Magnetic moments of SrTlCr2F11 (I4/m)

The starting structure is that of LiBaZr2F11 (I4/m), with Zr replaced by Cr, Li replaced by Tl, and Ba replaced by Sr.

Method
VASP relaxed the atoms and the lattice in PBE+U, with PBE PAW potentials (F, Cr_pv, Sr_sv, Tl_d), a 520 eV cutoff, Gaussian smearing of 0.05 eV, U = 3.7 eV on Cr d and 4×4×4 k-points along the computed cell's own vectors. r2SCAN was run once at that geometry, with no U, from the same starting spins. Its potential for Cr has the 3p shell in the core. The spins are collinear and spin–orbit coupling is left out, so no moment has an orbital part. An atom's moment is the part within a sphere round it, so the atoms' moments needn't add up to the cell's. In a test, such moments on V to Ni lay typically 0.2 to 0.4 μB from measured ordered moments. In a test, a search of spin orders like the one below ended with antiparallel spins for three in four known antiferromagnets, and with parallel ones for seven in eight ferromagnets.

Computing times, on virtual CPUs of a shared Intel Xeon server
Method | k-points | Work | Runs | Total CPU time
PBE+U (VASP) | 4×4×4 | 1 cell of 30 atoms, relaxed | 4 | 4.6 h
r2SCAN (VASP) | 4×4×4 | 1 cell of 30 atoms, fixed geometry | 1 | 2.6 h
A total includes any relaxation, mostly from another method's geometry, and further runs for band edges, spin states, other properties or references, whose cells and meshes can differ.

A machine-learned potential finds that the relaxed structure, once disturbed, distorts and gains about 164 meV per atom or more. The atoms moved far, or the cell changed much in shape, as it relaxed. So its bonds may not be those of the starting structure. The PBE+U formation energy is against the pure elements, each relaxed by the same method but with no U on Cr. It includes the fitted corrections of Wang et al. (2021) that the Materials Project uses: −0.462 eV for each F and −1.999 eV for each Cr. In a test on known compounds, such values lay typically 0.05 eV per atom from measured enthalpies, and over 0.18 in one case of ten. It doesn't show whether the crystal is stable against other compounds.

Structure
The crystal is tetragonal (I4/m). Its 30-atom cell in JSON:
{"lattice_angstrom": [[-4.5184, 4.5184, 4.8098], [4.5184, -4.5184, 4.8098], [4.5184, 4.5184, -4.8098]], "species": ["F", "F", "F", "F", "F", "F", "F", "F", "F", "F", "F", "F", "F", "F", "F", "F", "F", "F", "F", "F", "F", "F", "Cr", "Cr", "Cr", "Cr", "Sr", "Sr", "Tl", "Tl"], "fractional": [[0.8182, 0.564, 0.1335], [0.7987, 0.8802, 0.6788], [0.022, 0.8376, 0.5298], [0.1624, 0.6922, 0.1844], [0.564, 0.4305, 0.7458], [0.6847, 0.8182, 0.2542], [0.4922, 0.022, 0.1844], [0.5695, 0.3153, 0.1335], [0.5078, 0.978, 0.8156], [0.1198, 0.7987, 0.9185], [0.5, 0.0, 0.5], [0.8802, 0.2013, 0.0815], [0.978, 0.1624, 0.4702], [0.436, 0.5695, 0.2542], [0.4305, 0.6847, 0.8665], [0.1818, 0.436, 0.8665], [0.3153, 0.1818, 0.7458], [0.8376, 0.3078, 0.8156], [0.0, 0.5, 0.5], [0.6922, 0.5078, 0.5298], [0.2013, 0.1198, 0.3212], [0.3078, 0.4922, 0.4702], [0.6773, 0.2719, 0.9493], [0.7281, 0.6773, 0.4054], [0.3227, 0.7281, 0.0507], [0.2719, 0.3227, 0.5946], [0.1928, 0.1928, 0.0], [0.8072, 0.8072, 0.0], [0.75, 0.25, 0.5], [0.25, 0.75, 0.5]]}

Spin moments in μB, in the same order of atoms:
PBE+U: −0.01 −0.01 0.00 0.00 −0.01 −0.01 0.00 −0.01 0.00 −0.01 0.01 −0.01 0.00 −0.01 −0.01 −0.01 −0.01 0.00 0.01 0.00 −0.01 0.00 2.93 2.93 2.93 2.93 0.00 0.00 0.02 0.02
r2SCAN: 0.00 0.00 0.00 0.00 0.00 0.00 0.00 0.00 0.00 0.00 0.01 0.00 0.00 0.00 0.00 0.00 0.00 0.00 0.01 0.00 0.00 0.00 2.88 2.88 2.88 2.88 0.00 0.00 0.03 0.03

Results
Net spin moment of the 30-atom cell: PBE+U gives 12.00 μB, r2SCAN gives 12.00 μB
Formation energy: PBE+U gives −2.846 eV/atom
Volume: PBE+U gives 13.09 Å³ per atom

In PBE+U the state given has parallel spins, and a gap at the computed k-points. Its spins started with sizes of 4 μB on Cr. The crystal was first relaxed from a start with parallel spins, and two other patterns of signs were then tried at that geometry. The first state is the one given. The nearest other had antiparallel spins that don't cancel, with a net moment of 6.00 μB for this cell, and lay 3 meV per atom of Cr above it. So small a difference leaves the true order open. The relaxation kept the symmetry of the atoms and their starting spins. Any distortions of under 0.02 Å were then averaged out.